Relaxed structures: Ta6CoSn2

In Ta6CoSn2, one Sn atom in 6 was replaced by Pb or Bi. All runs used one cell of 27 atoms, in which the atoms and the lattice relaxed.

Pb substituting for Sn in Ta6CoSn2 (P31m), 1 in 6, relaxed in r2SCAN:
{"group": "R3", "cell": {"a": 12.77, "c": 10.353}, "sites": [["Co", "9b", 0.0003, 0.3321, 0.6667], ["Pb", "3a", 0, 0, 0.1671], ["Sn", "3a", 0, 0, 0.4986], ["Sn", "3a", 0, 0, 0.8345], ["Sn", "9b", 0.0001, 0.6671, 0.1667], ["Ta", "9b", 0.0751, 0.8714, 0.6666], ["Ta", "9b", 0.0781, 0.8695, 0.3347], ["Ta", "9b", 0.0783, 0.8704, 0.9986], ["Ta", "9b", 0.1586, 0.4115, 0.8332], ["Ta", "9b", 0.1601, 0.4139, 0.1664], ["Ta", "9b", 0.1608, 0.4136, 0.5004]]}

Pb substituting for Sn in Ta6CoSn2 (P31m), 1 in 6, relaxed in PBEsol:
{"group": "R3", "cell": {"a": 12.734, "c": 10.25}, "sites": [["Co", "9b", 0.0002, 0.3321, 0.6665], ["Pb", "3a", 0, 0, 0.1673], ["Sn", "3a", 0, 0, 0.4985], ["Sn", "3a", 0, 0, 0.8345], ["Sn", "9b", 0, 0.6671, 0.1667], ["Ta", "9b", 0.0771, 0.8724, 0.6666], ["Ta", "9b", 0.08, 0.8705, 0.3348], ["Ta", "9b", 0.0801, 0.8714, 0.9986], ["Ta", "9b", 0.1592, 0.4119, 0.8333], ["Ta", "9b", 0.1608, 0.4142, 0.1663], ["Ta", "9b", 0.1614, 0.4139, 0.5005]]}

Bi substituting for Sn in Ta6CoSn2 (P31m), 1 in 6, relaxed in r2SCAN:
{"group": "R3", "cell": {"a": 12.777, "c": 10.358}, "sites": [["Bi", "3a", 0, 0, 0.1667], ["Co", "9b", 0.0009, 0.3342, 0.3338], ["Sn", "3a", 0, 0, 0.5008], ["Sn", "3a", 0, 0, 0.8324], ["Sn", "9b", 0.0004, 0.6661, 0.8333], ["Ta", "9b", 0.0762, 0.8712, 0.6667], ["Ta", "9b", 0.0783, 0.8703, 0.3352], ["Ta", "9b", 0.0786, 0.8706, 0.9978], ["Ta", "9b", 0.1582, 0.4106, 0.8333], ["Ta", "9b", 0.1598, 0.4137, 0.1666], ["Ta", "9b", 0.1608, 0.4133, 0.5001]]}

Bi substituting for Sn in Ta6CoSn2 (P31m), 1 in 6, relaxed in PBEsol:
{"group": "R3", "cell": {"a": 12.735, "c": 10.267}, "sites": [["Bi", "3a", 0, 0, 0.5002], ["Co", "9b", 0.001, 0.3341, 0.6667], ["Sn", "3a", 0, 0, 0.1662], ["Sn", "3a", 0, 0, 0.8338], ["Sn", "9b", 0.0003, 0.6662, 0.1667], ["Ta", "9b", 0.078, 0.8723, 0], ["Ta", "9b", 0.0801, 0.8709, 0.6686], ["Ta", "9b", 0.0804, 0.8714, 0.3313], ["Ta", "9b", 0.1588, 0.4109, 0.1666], ["Ta", "9b", 0.1605, 0.414, 0.4999], ["Ta", "9b", 0.1614, 0.4136, 0.8335]]}
